Relaxed structures: Pb2ZnO3

In Pb2ZnO3, one Zn atom in 4 (site 1 of 2) was replaced by Al or Ag. All runs used one cell of 24 atoms, in which the atoms and the lattice relaxed.

Al substituting for Zn (site 1 of 2) in Pb2ZnO3 (P4mm), 1 in 4, spin-polarized, relaxed in rev-vdW-DF2 (VASP):
{"group": "I4mm", "cell": {"a": 5.563, "c": 27.563}, "sites": [["Al", "2a", 0, 0, 0.0113], ["O", "8c", 0.2363, 0.2363, 0.0047], ["O", "8c", 0.25, 0.25, 0.351], ["O", "8c", 0.25, 0.25, 0.6619], ["Pb", "2a", 0, 0, 0.206], ["Pb", "2a", 0, 0, 0.706], ["Pb", "4b", 0, 0.5, 0.1165], ["Pb", "4b", 0, 0.5, 0.3058], ["Pb", "4b", 0, 0.5, 0.4526], ["Zn", "2a", 0, 0, 0.3707], ["Zn", "2a", 0, 0, 0.5155], ["Zn", "2a", 0, 0, 0.8698]]}

Ag substituting for Zn (site 1 of 2) in Pb2ZnO3 (P4mm), 1 in 4, spin-polarized, relaxed in rev-vdW-DF2 (VASP):
{"group": "I4mm", "cell": {"a": 5.725, "c": 26.128}, "sites": [["Ag", "2a", 0, 0, 0.0223], ["O", "8c", 0.2406, 0.2406, 0.5058], ["O", "8c", 0.2498, 0.2498, 0.6617], ["O", "8c", 0.25, 0.25, 0.8502], ["Pb", "2a", 0, 0, 0.2053], ["Pb", "2a", 0, 0, 0.7054], ["Pb", "4b", 0, 0.5, 0.1144], ["Pb", "4b", 0, 0.5, 0.3032], ["Pb", "4b", 0, 0.5, 0.458], ["Zn", "2a", 0, 0, 0.3628], ["Zn", "2a", 0, 0, 0.5195], ["Zn", "2a", 0, 0, 0.8628]]}
